Relaxed structures: In3Al3P5As

In In3Al3P5As, every P atom was replaced by N or Sb. Each began in the structure of In3Al3P5As, and the atoms and the lattice relaxed within its symmetry.

In3Al3P5As (P3m1), relaxed in r2SCAN:
{"group": "P3m1", "cell": {"a": 4.032, "c": 19.99}, "sites": [["Al", "1b", "1/3", "2/3", 0.3296], ["Al", "1b", "1/3", "2/3", 0.6594], ["Al", "1c", "2/3", "1/3", 0.1739], ["As", "1b", "1/3", "2/3", 0.7819], ["In", "1b", "1/3", "2/3", 0.0094], ["In", "1c", "2/3", "1/3", 0.4956], ["In", "1c", "2/3", "1/3", 0.8351], ["P", "1b", "1/3", "2/3", 0.1377], ["P", "1b", "1/3", "2/3", 0.4481], ["P", "1c", "2/3", "1/3", 0.2932], ["P", "1c", "2/3", "1/3", 0.6239], ["P", "1c", "2/3", "1/3", 0.9622]]}

In3Al3N5As (P3m1), unstable to distortion according to a learned potential, relaxed in r2SCAN:
{"group": "P3m1", "cell": {"a": 3.233, "c": 19.626}, "sites": [["Al", "1b", "1/3", "2/3", 0.3228], ["Al", "1b", "1/3", "2/3", 0.6046], ["Al", "1c", "2/3", "1/3", 0.198], ["As", "1b", "1/3", "2/3", 0.7329], ["In", "1b", "1/3", "2/3", 0.0579], ["In", "1c", "2/3", "1/3", 0.4641], ["In", "1c", "2/3", "1/3", 0.9006], ["N", "1b", "1/3", "2/3", 0.1697], ["N", "1b", "1/3", "2/3", 0.4179], ["N", "1c", "2/3", "1/3", 0.0116], ["N", "1c", "2/3", "1/3", 0.294], ["N", "1c", "2/3", "1/3", 0.5759]]}

In3Al3N5As (P3m1), unstable to distortion according to a learned potential, relaxed in PBEsol:
{"group": "P3m1", "cell": {"a": 3.233, "c": 19.239}, "sites": [["Al", "1b", "1/3", "2/3", 0.3227], ["Al", "1b", "1/3", "2/3", 0.6098], ["Al", "1c", "2/3", "1/3", 0.1954], ["As", "1b", "1/3", "2/3", 0.7416], ["In", "1b", "1/3", "2/3", 0.0531], ["In", "1c", "2/3", "1/3", 0.4669], ["In", "1c", "2/3", "1/3", 0.8926], ["N", "1b", "1/3", "2/3", 0.167], ["N", "1b", "1/3", "2/3", 0.4202], ["N", "1c", "2/3", "1/3", 0.0061], ["N", "1c", "2/3", "1/3", 0.2937], ["N", "1c", "2/3", "1/3", 0.581]]}

In3Al3Sb5As (P3m1), relaxed in r2SCAN:
{"group": "P3m1", "cell": {"a": 4.434, "c": 21.927}, "sites": [["Al", "1b", "1/3", "2/3", 0.3324], ["Al", "1b", "1/3", "2/3", 0.672], ["Al", "1c", "2/3", "1/3", 0.17], ["As", "1b", "1/3", "2/3", 0.7848], ["In", "1b", "1/3", "2/3", 0.0015], ["In", "1c", "2/3", "1/3", 0.5034], ["In", "1c", "2/3", "1/3", 0.8234], ["Sb", "1b", "1/3", "2/3", 0.1307], ["Sb", "1b", "1/3", "2/3", 0.4542], ["Sb", "1c", "2/3", "1/3", 0.2927], ["Sb", "1c", "2/3", "1/3", 0.6324], ["Sb", "1c", "2/3", "1/3", 0.9527]]}

In3Al3Sb5As (P3m1), relaxed in PBEsol:
{"group": "P3m1", "cell": {"a": 4.418, "c": 21.823}, "sites": [["Al", "1b", "1/3", "2/3", 0.3322], ["Al", "1b", "1/3", "2/3", 0.6722], ["Al", "1c", "2/3", "1/3", 0.1697], ["As", "1b", "1/3", "2/3", 0.7855], ["In", "1b", "1/3", "2/3", 0.0014], ["In", "1c", "2/3", "1/3", 0.5038], ["In", "1c", "2/3", "1/3", 0.8228], ["Sb", "1b", "1/3", "2/3", 0.1305], ["Sb", "1b", "1/3", "2/3", 0.4543], ["Sb", "1c", "2/3", "1/3", 0.2927], ["Sb", "1c", "2/3", "1/3", 0.6326], ["Sb", "1c", "2/3", "1/3", 0.9524]]}
